Relaxed structures: CdTaVO6

The Ta and V atoms of CdTaVO6 were arranged in different patterns on the sites that they share. All patterns used one cell of 18 atoms with 4 of these sites, and the atoms and the lattice relaxed.

CdTaVO6 (P-1), P-1 order with 33% unlike pairs, relaxed in PBEsol (VASP):
{"group": "P-1", "cell": {"a": 5.223, "b": 6.945, "c": 7.325, "alpha": 105.35, "beta": 110.5, "gamma": 100.16}, "sites": [["Cd", "2i", 0.4942, 0.4997, 0.257], ["O", "2i", 0.1225, 0.2054, 0.0797], ["O", "2i", 0.1702, 0.1888, 0.5903], ["O", "2i", 0.2902, 0.616, 0.4799], ["O", "2i", 0.3067, 0.6268, 0.98], ["O", "2i", 0.3219, 0.9365, 0.8249], ["O", "2i", 0.3308, 0.9362, 0.3078], ["Ta", "2i", 0.2298, 0.8751, 0.5298], ["V", "2i", 0.2343, 0.8551, 0.02]]}
